Computed properties of Cd4AgGaO6 (P2/m)

This crystal was derived from Mg4CuGaO6 (P2/m; itself made from Mg2ZnO3 by substitution) by replacing Mg by Cd, then replacing Cu by Ag.

How was it computed?
The geometry is from PBEsol (VASP, 520 eV cutoff) under symmetry constraints. Values from the machine-learned potential MACE-MPA-0 follow a separate relaxation.

Computing times, on virtual CPUs of a shared server
Method | k-points | One run
PBEsol (VASP) | 5×9×4 | 5.1 min on 2 CPUs
r2SCAN (VASP) | 5×9×4 | 3.4 min on 16 CPUs
MACE-MPA-0 | n/a | under 1 s on 1 CPU
One run is the wall time to compute the 12-atom cell from scratch, at fixed geometry with those k-points, plus any analysis of its bands, orbitals and charges, which differs between methods.

A machine-learned potential finds that this structure, once disturbed, distorts and gains at least 26 meV per atom. The density of states is a broadened average over interpolated bands, and can be 20% or more from the value at the Fermi level itself. The orbitals' densities at the program's own Fermi level add up to more than the PBEsol density of states. Two such values in three are over 10% too low, and some by half.

Where are the atoms?
{"space_group": "P2/m (No. 10)", "abc_angstrom": [5.854, 3.246, 7.871], "angles": [90, 91.51, 90], "sites": [["O", "2n", 0.7642, 0.5, 0.1507], ["O", "2m", 0.3532, 0, 0.1447], ["O", "1c", 0, 0, 0.5], ["O", "1h", 0.5, 0.5, 0.5], ["Cd", "2n", 0.1619, 0.5, 0.3171], ["Cd", "2m", 0.6646, 0, 0.3348], ["Ag", "1a", 0, 0, 0], ["Ga", "1e", 0.5, 0.5, 0]]}

What is known of its stability?
At 0 K, MACE-MPA-0 finds it unstable, with imaginary vibration at the zone centre (down to 104i cm⁻¹).

What does the calculation predict?
Formation energy (eV/atom): PBEsol gives −1.027, MACE-MPA-0 gives −1.095
Volume per atom (Å³): PBEsol gives 12.46, MACE-MPA-0 gives 13.12
Bulk modulus (GPa): MACE-MPA-0 gives 94
Density of states within 0.4 eV of E_F (states/eV per atom): PBEsol gives 0.12

It has no band gap in PBEsol, and the states at the Fermi level are mainly O p and Ag d.